Relaxed structures: In2PAs

In In2PAs, one In atom in 14 (next to 1 As and 3 P) was replaced by Si, Cd or Pb. All runs used one cell of 28 atoms, in which the atoms and the lattice relaxed.

Si substituting for In (next to 1 As and 3 P) in In2PAs (R3m), 1 in 14, relaxed in PBE (Quantum ESPRESSO) (doubtful):
{"group": "R3", "cell": {"a": 11.299, "c": 20.963}, "sites": [["As", "3a", 0, 0, 0.2437], ["As", "9b", 0.0428, 0.8055, 0.8974], ["As", "9b", 0.1413, 0.4272, 0.2334], ["In", "3a", 0, 0, 0.8531], ["In", "9b", 0.0457, 0.8143, 0.5194], ["In", "9b", 0.0546, 0.8123, 0.0248], ["In", "9b", 0.1388, 0.4245, 0.3606], ["In", "9b", 0.1455, 0.4293, 0.8569], ["P", "3a", 0, 0, 0.7308], ["P", "9b", 0.0424, 0.8272, 0.3947], ["P", "9b", 0.1491, 0.4297, 0.7336], ["Si", "3a", 0, 0, 0.3604]]}

Cd substituting for In (next to 1 As and 3 P) in In2PAs (R3m), 1 in 14, relaxed in PBE (Quantum ESPRESSO) (doubtful):
{"group": "R3", "cell": {"a": 11.317, "c": 21.063}, "sites": [["As", "3a", 0, 0, 0.8058], ["As", "9b", 0.0496, 0.8106, 0.4714], ["As", "9b", 0.1434, 0.429, 0.804], ["Cd", "3a", 0, 0, 0.9334], ["In", "3a", 0, 0, 0.4255], ["In", "9b", 0.0456, 0.8068, 0.5987], ["In", "9b", 0.0483, 0.8081, 0.0911], ["In", "9b", 0.1443, 0.4276, 0.9316], ["In", "9b", 0.1445, 0.432, 0.4249], ["P", "3a", 0, 0, 0.3032], ["P", "9b", 0.0477, 0.8088, 0.9698], ["P", "9b", 0.1409, 0.4285, 0.3026]]}

Pb substituting for In (next to 1 As and 3 P) in In2PAs (R3m), 1 in 14, spin-polarized, relaxed in PBE (Quantum ESPRESSO) (doubtful):
{"group": "R3", "cell": {"a": 11.421, "c": 21.154}, "sites": [["As", "3a", 0, 0, 0.2269], ["As", "9b", 0.0483, 0.8106, 0.8998], ["As", "9b", 0.1433, 0.4287, 0.2323], ["In", "3a", 0, 0, 0.8547], ["In", "9b", 0.0457, 0.8105, 0.0265], ["In", "9b", 0.0483, 0.8087, 0.5225], ["In", "9b", 0.1405, 0.4255, 0.8536], ["In", "9b", 0.1432, 0.4315, 0.3592], ["P", "3a", 0, 0, 0.7322], ["P", "9b", 0.0504, 0.8012, 0.4004], ["P", "9b", 0.1415, 0.4286, 0.7314], ["Pb", "3a", 0, 0, 0.3593]]}
